Relaxed structures: Hf4S7Se

In Hf4S7Se, every Hf atom was replaced by V or Zr. Each began in the structure of Hf4S7Se, and the atoms and the lattice relaxed within its symmetry.

V4S7Se (R3m), held on the lattice of Hf4S7Se, spin-polarized, relaxed in PBE:
{"group": "R3m", "cell": {"a": 7.416, "c": 17.986}, "sites": [["S", "3a", 0, 0, 0.6267], ["S", "9b", 0.047, 0.5235, 0.1318], ["S", "9b", 0.185, 0.3701, 0.9515], ["Se", "3a", 0, 0, 0.1411], ["V", "3a", 0, 0, 0.3494], ["V", "9b", 0.1893, 0.3787, 0.211]]}
